Relaxed structures: K2Na2HgAs2

Films of K2Na2HgAs2 with (11-20) faces were cut to different thicknesses. Each has the bulk's composition, and bare surfaces. Indices refer to the conventional cell of the ordered crystal (R-3m). The in-plane lattice was held at the bulk's, and all atoms relaxed.

K2Na2HgAs2 (R-3m), relaxed in r2SCAN+D3(BJ)-ATM:
{"group": "R-3m", "cell": {"a": 5.28, "c": 28.362}, "sites": [["As", "6c", 0, 0, 0.0871], ["Hg", "3a", 0, 0, 0], ["K", "6c", 0, 0, 0.2052], ["Na", "6c", 0, 0, 0.3928]]}

The (11-20) surface of K2Na2HgAs2 (R-3m), 5.3 Å film, relaxed in HSE06:
14
Lattice="10.0138 0.0064 0 -2.8852 8.8419 0 0 0 15.657" pbc="T T F"
K 3.133 2.57 6.158
K 3.995 6.279 6.158
Hg -1.443 4.421 6.72
Na 7.667 1.362 6.844
As 6.151 3.773 6.8
As 0.977 5.075 6.8
Na -0.538 7.487 6.844
Na 0.904 3.066 8.813
Na 6.224 5.783 8.813
Hg 0 0 8.937
As 2.42 0.654 8.857
As 4.709 8.194 8.857
K 5.438 1.858 9.499
K 1.691 6.99 9.499

The (11-20) surface of K2Na2HgAs2 (R-3m), 5.3 Å film, relaxed in PBEsol:
14
Lattice="9.8903 0 0 -2.8552 8.7501 0 0 0 15.657" pbc="T T F"
K 3.093 2.527 6.18
K 3.942 6.223 6.18
Na 7.616 1.362 6.83
As 6.048 3.741 6.81
Hg -1.428 4.375 6.762
As 0.987 5.009 6.81
Na -0.581 7.388 6.83
As 2.415 0.634 8.847
Na 0.846 3.013 8.827
Na 6.189 5.737 8.827
As 4.62 8.116 8.847
Hg 0 0 8.895
K 5.37 1.848 9.477
K 1.665 6.902 9.477

The (11-20) surface of K2Na2HgAs2 (R-3m), 5.3 Å film, relaxed in r2SCAN:
14
Lattice="9.9834 0.0186 0 -2.8657 8.7821 0 0 0 15.657" pbc="T T F"
K 3.146 2.545 6.157
K 3.971 6.256 6.157
As 6.128 3.77 6.805
Hg -1.433 4.391 6.756
As 0.99 5.03 6.805
Na 7.699 1.395 6.852
Na -0.581 7.406 6.852
Na 0.852 3.015 8.805
Na 6.266 5.786 8.805
Hg 0 0 8.901
As 2.423 0.639 8.852
As 4.695 8.161 8.852
K 5.404 1.865 9.5
K 1.714 6.936 9.5

The (11-20) surface of K2Na2HgAs2 (R-3m), 5.3 Å film, relaxed in r2SCAN+D3(BJ)-ATM:
14
Lattice="9.9332 0.0349 0 -2.8367 8.6934 0 0 0 15.657" pbc="T T F"
K 3.136 2.509 6.15
K 3.961 6.219 6.15
Hg -1.418 4.347 6.731
As 6.098 3.735 6.782
As 0.998 4.993 6.782
Na 7.673 1.377 6.859
Na -0.577 7.351 6.859
Na 0.841 3.004 8.798
Na 6.255 5.724 8.798
Hg 0 0 8.926
As 2.417 0.647 8.875
As 4.68 8.082 8.875
K 5.379 1.872 9.507
K 1.718 6.856 9.507

The (11-20) surface of K2Na2HgAs2 (R-3m), 8.0 Å film, relaxed in HSE06:
21
Lattice="10.0138 0.0064 0 -2.8852 8.8419 0 0 0 18.314" pbc="T T F"
K 2.992 2.588 6.099
K 4.137 6.26 6.099
Hg -1.443 4.421 6.415
As 6.161 3.744 6.528
As 0.968 5.104 6.528
Na 7.781 1.435 7.054
Na -0.652 7.413 7.054
Hg 0 0 9.157
As 2.373 0.689 9.157
K 5.256 1.969 9.157
Na 0.835 3.568 9.157
Na 6.294 5.28 9.157
K 1.872 6.88 9.157
As 4.756 8.159 9.157
Na 7.781 1.435 11.26
Na -0.652 7.413 11.26
As 6.161 3.744 11.786
As 0.968 5.104 11.786
Hg -1.443 4.421 11.899
K 2.992 2.588 12.215
K 4.137 6.26 12.215

The (11-20) surface of K2Na2HgAs2 (R-3m), 8.0 Å film, relaxed in PBEsol:
21
Lattice="9.8903 0 0 -2.8552 8.7501 0 0 0 18.314" pbc="T T F"
K 2.948 2.549 6.154
K 4.087 6.201 6.154
As 6.065 3.687 6.544
Hg -1.428 4.375 6.452
As 0.97 5.063 6.544
Na 7.748 1.421 7.065
Na -0.713 7.329 7.065
Hg 0 0 9.157
As 2.357 0.709 9.157
K 5.216 1.935 9.157
Na 0.763 3.531 9.157
Na 6.272 5.219 9.157
K 1.819 6.815 9.157
As 4.678 8.041 9.157
Na 7.748 1.421 11.249
Na -0.713 7.329 11.249
As 6.065 3.687 11.77
As 0.97 5.063 11.77
Hg -1.428 4.375 11.862
K 2.948 2.549 12.16
K 4.087 6.201 12.16

The (11-20) surface of K2Na2HgAs2 (R-3m), 8.0 Å film, relaxed in r2SCAN:
21
Lattice="9.9834 0.0186 0 -2.8657 8.7821 0 0 0 18.314" pbc="T T F"
K 3.005 2.557 6.11
K 4.112 6.244 6.11
As 6.141 3.726 6.543
Hg -1.433 4.391 6.464
As 0.976 5.075 6.543
Na 7.825 1.456 7.07
Na -0.707 7.345 7.07
Hg 0 0 9.157
As 2.368 0.701 9.157
K 5.255 1.943 9.157
Na 0.816 3.533 9.157
Na 6.301 5.268 9.157
K 1.863 6.857 9.157
As 4.75 8.1 9.157
Na 7.825 1.456 11.244
Na -0.707 7.345 11.244
As 6.141 3.726 11.771
As 0.976 5.075 11.771
Hg -1.433 4.391 11.85
K 3.005 2.557 12.204
K 4.112 6.244 12.204

The (11-20) surface of K2Na2HgAs2 (R-3m), 8.0 Å film, relaxed in r2SCAN+D3(BJ)-ATM:
21
Lattice="9.9332 0.0349 0 -2.8367 8.6934 0 0 0 18.314" pbc="T T F"
K 3.003 2.52 6.117
K 4.093 6.208 6.117
Hg -1.418 4.347 6.481
As 6.11 3.696 6.551
As 0.986 5.032 6.551
Na 7.803 1.443 7.073
Na -0.707 7.286 7.073
Hg 0 0 9.157
As 2.359 0.713 9.157
K 5.239 1.929 9.157
Na 0.82 3.496 9.157
Na 6.276 5.233 9.157
K 1.857 6.799 9.157
As 4.737 8.015 9.157
Na 7.803 1.443 11.241
Na -0.707 7.286 11.241
As 6.11 3.696 11.763
Hg -1.418 4.347 11.833
As 0.986 5.032 11.763
K 3.003 2.52 12.197
K 4.093 6.208 12.197

The (11-20) surface of K2Na2HgAs2 (R-3m), 10.6 Å film, relaxed in r2SCAN+D3(BJ)-ATM:
28
Lattice="9.9332 0.0349 0 -2.8367 8.6934 0 0 0 20.971" pbc="T T F"
K 3.022 2.55 6.199
K 4.075 6.178 6.199
Hg -1.418 4.347 6.593
As 6.123 3.672 6.651
As 0.973 5.056 6.651
Na 7.828 1.382 6.967
Na -0.731 7.347 6.967
As 2.355 0.755 9.029
As 4.742 7.974 9.029
Hg 0 0 9.125
Na 0.729 3.43 9.143
Na 6.368 5.298 9.143
K 5.437 1.836 9.248
K 1.659 6.892 9.248
K 3.078 2.545 11.723
K 4.019 6.183 11.723
Na 7.786 0.951 11.828
Hg -1.418 4.347 11.846
Na -0.69 7.777 11.828
As 6.16 3.627 11.942
As 0.936 5.102 11.942
Na 0.687 3 14.004
Na 6.409 5.728 14.004
As 2.392 0.71 14.32
As 4.705 8.019 14.32
Hg 0 0 14.378
K 5.493 1.832 14.772
K 1.603 6.897 14.772

The (11-20) surface of K2Na2HgAs2 (R-3m), 13.3 Å film, relaxed in HSE06:
35
Lattice="10.0138 0.0064 0 -2.8852 8.8419 0 0 0 23.628" pbc="T T F"
K 3.002 2.607 6.139
K 4.127 6.241 6.139
Hg -1.443 4.421 6.421
As 6.176 3.702 6.534
As 0.953 5.147 6.534
Na 7.812 1.381 6.95
Na -0.683 7.468 6.95
As 2.363 0.74 9.049
As 4.765 8.108 9.049
Hg 0 0 9.111
Na 0.768 3.557 9.061
Na 6.36 5.292 9.061
K 5.435 1.868 9.186
K 1.693 6.98 9.186
Na 7.816 1.027 11.814
K 2.877 2.562 11.814
As 6.201 3.678 11.814
Hg -1.443 4.421 11.814
As 0.928 5.17 11.814
K 4.251 6.287 11.814
Na -0.687 7.822 11.814
K 5.435 1.868 14.442
K 1.693 6.98 14.442
Hg 0 0 14.517
As 2.363 0.74 14.579
Na 0.768 3.557 14.567
Na 6.36 5.292 14.567
As 4.765 8.108 14.579
Na 7.812 1.381 16.678
Na -0.683 7.468 16.678
As 6.176 3.702 17.095
As 0.953 5.147 17.095
Hg -1.443 4.421 17.207
K 3.002 2.607 17.489
K 4.127 6.241 17.489

The (11-20) surface of K2Na2HgAs2 (R-3m), 13.3 Å film, relaxed in PBEsol:
35
Lattice="9.8903 0 0 -2.8552 8.7501 0 0 0 23.628" pbc="T T F"
K 2.967 2.57 6.214
K 4.069 6.18 6.214
Hg -1.428 4.375 6.492
As 6.078 3.653 6.582
As 0.957 5.097 6.582
Na 7.783 1.372 6.989
Na -0.748 7.378 6.989
Hg 0 0 9.142
As 2.35 0.745 9.078
Na 0.697 3.503 9.098
Na 6.338 5.247 9.098
As 4.685 8.005 9.078
K 5.384 1.84 9.212
K 1.651 6.911 9.212
Na 7.795 1.025 11.814
K 2.856 2.537 11.814
As 6.105 3.628 11.814
Hg -1.428 4.375 11.814
As 0.93 5.123 11.814
K 4.179 6.214 11.814
Na -0.76 7.726 11.814
K 5.384 1.84 14.416
K 1.651 6.911 14.416
Hg 0 0 14.486
Na 0.697 3.503 14.53
Na 6.338 5.247 14.53
As 2.35 0.745 14.55
As 4.685 8.005 14.55
Na 7.783 1.372 16.639
Na -0.748 7.378 16.639
As 6.078 3.653 17.046
As 0.957 5.097 17.046
Hg -1.428 4.375 17.136
K 2.967 2.57 17.414
K 4.069 6.18 17.414

The (11-20) surface of K2Na2HgAs2 (R-3m), 13.3 Å film, relaxed in r2SCAN:
35
Lattice="9.9834 0.0186 0 -2.8657 8.7821 0 0 0 23.628" pbc="T T F"
K 3.016 2.58 6.163
K 4.101 6.22 6.163
Hg -1.433 4.391 6.494
As 6.157 3.687 6.571
As 0.961 5.114 6.571
Na 7.866 1.407 6.994
Na -0.748 7.394 6.994
Hg 0 0 9.142
As 2.358 0.745 9.071
Na 0.733 3.517 9.093
Na 6.385 5.284 9.093
As 4.76 8.056 9.071
K 5.421 1.85 9.198
K 1.697 6.951 9.198
Na 7.862 1.042 11.814
K 2.915 2.557 11.814
As 6.184 3.661 11.814
Hg -1.433 4.391 11.814
As 0.934 5.139 11.814
K 4.203 6.244 11.814
Na -0.745 7.758 11.814
K 5.421 1.85 14.43
K 1.697 6.951 14.43
Hg 0 0 14.486
Na 0.733 3.517 14.535
Na 6.385 5.284 14.535
As 2.358 0.745 14.557
As 4.76 8.056 14.557
Na 7.866 1.407 16.634
Na -0.748 7.394 16.634
As 6.157 3.687 17.058
Hg -1.433 4.391 17.134
As 0.961 5.114 17.058
K 3.016 2.58 17.465
K 4.101 6.22 17.465

The (11-20) surface of K2Na2HgAs2 (R-3m), 13.3 Å film, relaxed in r2SCAN+D3(BJ)-ATM:
35
Lattice="9.9332 0.0349 0 -2.8367 8.6934 0 0 0 23.628" pbc="T T F"
K 3.008 2.545 6.19
K 4.088 6.183 6.19
Hg -1.418 4.347 6.531
As 6.126 3.656 6.601
As 0.971 5.072 6.601
Na 7.849 1.397 7.029
Na -0.752 7.331 7.029
As 2.349 0.754 9.1
Na 0.732 3.484 9.12
Na 6.364 5.244 9.12
As 4.748 7.975 9.1
Hg 0 0 9.186
K 5.394 1.834 9.215
K 1.702 6.894 9.215
Na 7.832 1.034 11.814
K 2.927 2.548 11.814
As 6.156 3.629 11.814
Hg -1.418 4.347 11.814
As 0.94 5.099 11.814
K 4.17 6.18 11.814
Na -0.735 7.694 11.814
Hg 0 0 14.442
K 5.394 1.834 14.413
K 1.702 6.894 14.413
As 2.349 0.754 14.529
Na 0.732 3.484 14.508
Na 6.364 5.244 14.508
As 4.748 7.975 14.529
Na 7.849 1.397 16.599
Na -0.752 7.331 16.599
As 6.126 3.656 17.027
As 0.971 5.072 17.027
Hg -1.418 4.347 17.097
K 3.008 2.545 17.438
K 4.088 6.183 17.438
